Orthorhombic Na2S3 from first principles

Na2S3 was modelled from Ag2S3 (Fdd2) by replacing Ag by Na.

Method
r2SCAN: meta-GGA DFT (our DFT code), gave the structure
HSE06: hybrid DFT (our DFT code), relaxed for itself
PBEsol: plane-wave DFT (our DFT code), relaxed for itself
PET-OMat-S: machine-learned potential, relaxed for itself

Computing times, on virtual CPUs of a shared AMD EPYC server
Method | k-points | One run
r2SCAN (our DFT code) | 6×6×6 | 82 s on 1 CPU
r2SCAN (VASP) | 6×6×6 | not given
PBEsol (our DFT code) | 6×6×6 | 56 s on 1 CPU
HLE17 (VASP) | 6×6×6 | not given
HSE06 (our DFT code) | 6×6×6 | 68 s on 6 CPUs
PBE0-1/3 (VASP) | 3×3×3 | not given
PET-OMat-S | n/a | under 1 s on 1 CPU
One run is the wall time to compute the 10-atom cell from scratch, at fixed geometry with those k-points, plus any analysis of its bands, orbitals and charges, which differs between methods.

The cell's proportions changed by 52% as it relaxed. The formation energy's elemental references include the S8 molecule.

Structure
The crystal is orthorhombic, Fdd2 (No. 43), with a = 10.461 Å, b = 21.477 Å, c = 4.558 Å. Its sites are S 8a (0, 0, 0.723), 16b (0.1394, 0.1935, 0.247); Na 16b (0.1466, 0.0617, 0.241). Na has 6 S at 2.80 to 3.11 Å.

Stability
At 0 K, r2SCAN finds a vibration that is very soft or unstable.

Properties
Property | Method and value
Band gap (eV) | r2SCAN gives 2.11, HSE06 gives 2.95, PBEsol gives 1.69
Formation energy (eV/atom) | r2SCAN gives −0.806, HSE06 gives −0.738, PBEsol gives −0.670, PET-OMat-S gives −0.670
Volume per atom (Å³) | r2SCAN gives 25.60, HSE06 gives 26.85, PBEsol gives 24.75, PET-OMat-S gives 27.03
Mean static permittivity | PBEsol gives 7.4
Bulk modulus (GPa) | PET-OMat-S gives 15
Harmonic-mean hole mass (m_e) | r2SCAN gives 2.27, PBEsol gives 1.98

In r2SCAN the gap is nearly direct; the valence edge is mainly S p; the conduction edge is mainly S p. PBE0-1/3 typically makes a semiconductor's gap 1.1 eV too wide. The hybrid PBE0-1/3 in the program VASP disagrees on the band gap, giving 4.31 eV.